Computed properties of Cs3AgH4 (Imm2)

This crystal was derived from Cs3CuH4 (Imm2) by replacing Cu by Ag.

Method
The geometry is from HSE06 (VASP, 520 eV cutoff) under symmetry constraints. Single-point runs followed with G0W0@r2SCAN (VASP). Values from r2SCAN (VASP) and the machine-learned potential SevenNet-l3i5 follow a separate relaxation.

Computing times, on virtual CPUs of a shared AMD EPYC server
Method | k-points | One run
HSE06 (VASP) | 3×3×3 | not given
r2SCAN (VASP) | 6×6×6 | not given
LMBJ (VASP) | 6×6×6 | not given
PBE0 (Quantum ESPRESSO) | 3×3×3 | 6.2 min on 16 CPUs
G0W0@r2SCAN (VASP) | 4×4×4 | not given
evGW0@r2SCAN (VASP) | 2×2×2 | not given
SevenNet-l3i5 | n/a | under 1 s on 1 CPU
One run is the wall time to compute the 8-atom cell from scratch, at fixed geometry with those k-points, plus any analysis of its bands, orbitals and charges, which differs between methods. Semilocal runs correct the energies, forces and stresses of HSE06 (VASP) for a coarse k-mesh, and a single run's time leaves them out.

A machine-learned potential finds that this structure, once disturbed, distorts and gains at least 32 meV per atom. The G0W0@r2SCAN gap is rough, as its basis and k-mesh aren't fully converged. The HSE06 k-mesh is coarse, which can put its gap about 0.05 eV off.

Structure
The crystal is orthorhombic (Imm2). Its primitive cell in POSCAR format:
Cs3AgH4
1.0
-3.2793 4.5981 3.455
3.2793 -4.5981 3.455
3.2793 4.5981 -3.455
H Ag Cs
4 1 3
Direct
0.6961 0.9699 0.2738
0.6961 0.4222 0.7262
0.2244 0.8979 0.3265
0.5714 0.8979 0.6735
0.5305 0.0305 0.5
0.0065 0.0065 0
0.723 0.4832 0.2399
0.2433 0.4832 0.7601

Ag has 4 H at 1.84 to 1.87 Å.

Properties
Band gap (eV): HSE06 gives 3.14, G0W0@r2SCAN gives 3.76, r2SCAN gives 2.49
Formation energy (eV/atom): HSE06 gives −0.099, r2SCAN gives −0.167, SevenNet-l3i5 gives −0.126
Volume per atom (Å³): HSE06 gives 26.05, r2SCAN gives 25.42, SevenNet-l3i5 gives 26.63

In HSE06 the gap is nearly direct. The self-consistent evGW0@r2SCAN in the program VASP gives a band gap of 3.98 eV.

Stability
At 0 K, SevenNet-l3i5 finds no imaginary vibration in a supercell of 64 atoms.